Tetragonal Hf2PdGe2 from first principles

The starting structure is a calculated one from the Alexandria database (agm002980197).

How was it computed?
We optimised the atoms and lattice with plane-wave r2SCAN in our DFT code, keeping the symmetry. We then ran the hybrid HSE06 (our DFT code) on the result. For comparison we relaxed it with PBEsol (our DFT code).

Computing times, on virtual CPUs of a shared AMD EPYC server
Method | k-points | One run
r2SCAN (our DFT code) | 5×5×8 | 51 s on 1 CPU
r2SCAN (GPAW) | 5×5×8 | not given
PBEsol (our DFT code) | 5×5×8 | 38 s on 1 CPU
mBEEF (VASP) | 5×5×8 | not given
r2SCAN+SOC (our DFT code) | 5×5×8 | 76 s on 2 CPUs
HSE06 (our DFT code) | 5×5×8 | 52 s on 8 CPUs
HSE12 (our DFT code) | 5×5×8 | 56 s on 8 CPUs
PBEsol+DMFT (w2dynamics) | 10×6×6 | not given
One run is the wall time to compute the 10-atom cell from scratch, at fixed geometry with those k-points, plus any analysis of its bands, orbitals and charges, which differs between methods. DMFT's k-points and times are for primitive cells, which can have fewer atoms, and one run covers its bands and all the iterations of its loop.

HSE06 tends to make a metal's bands too wide and its moments too large, so a GGA is often nearer to measurement. The density of states is a broadened average over interpolated bands, and can be 20% or more from the value at the Fermi level itself.

Where are the atoms?
The crystal is tetragonal (P4/mbm). Its primitive cell in JSON:
{"lattice_angstrom": [[6.597, 0.0, 0.0], [0.0, 6.597, 0.0], [0.0, 0.0, 3.9955]], "species": ["Ge", "Ge", "Ge", "Ge", "Pd", "Pd", "Hf", "Hf", "Hf", "Hf"], "fractional": [[0.3683, 0.8683, 0.5], [0.6317, 0.1317, 0.5], [0.1317, 0.3683, 0.5], [0.8683, 0.6317, 0.5], [0.0, 0.0, 0.5], [0.5, 0.5, 0.5], [0.1737, 0.6737, 0.0], [0.8263, 0.3263, 0.0], [0.3263, 0.1737, 0.0], [0.6737, 0.8263, 0.0]]}

What does the calculation predict?
Formation energy (eV/atom): r2SCAN gives −0.708, PBEsol gives −0.750
Volume per atom (Å³): r2SCAN gives 17.39, PBEsol gives 17.07
Bulk modulus (GPa): PBEsol gives 158
Density of states at E_F (states/eV per atom): r2SCAN gives 0.37, HSE06 gives 0.30, PBEsol gives 0.41

It has no band gap in r2SCAN, and the states at the Fermi level are mainly Hf d. It has none in HSE06 or HSE12 either. Dynamical mean-field theory (PBEsol+DMFT in w2dynamics; U = 5.1 eV and J = 0.7 eV on Pd d) describes the paramagnet at 600 K. Such results depend on U and J. The paramagnet is a Fermi liquid. It has a mass enhancement of 1.0 and no large unscreened d moment.

What is known of its stability?
At 0 K, PBEsol finds no imaginary vibration at the zone centre, though the machine-learned potential PET-MAD-S 1.6 finds it unstable, with imaginary vibration at the zone centre (down to 41i cm⁻¹).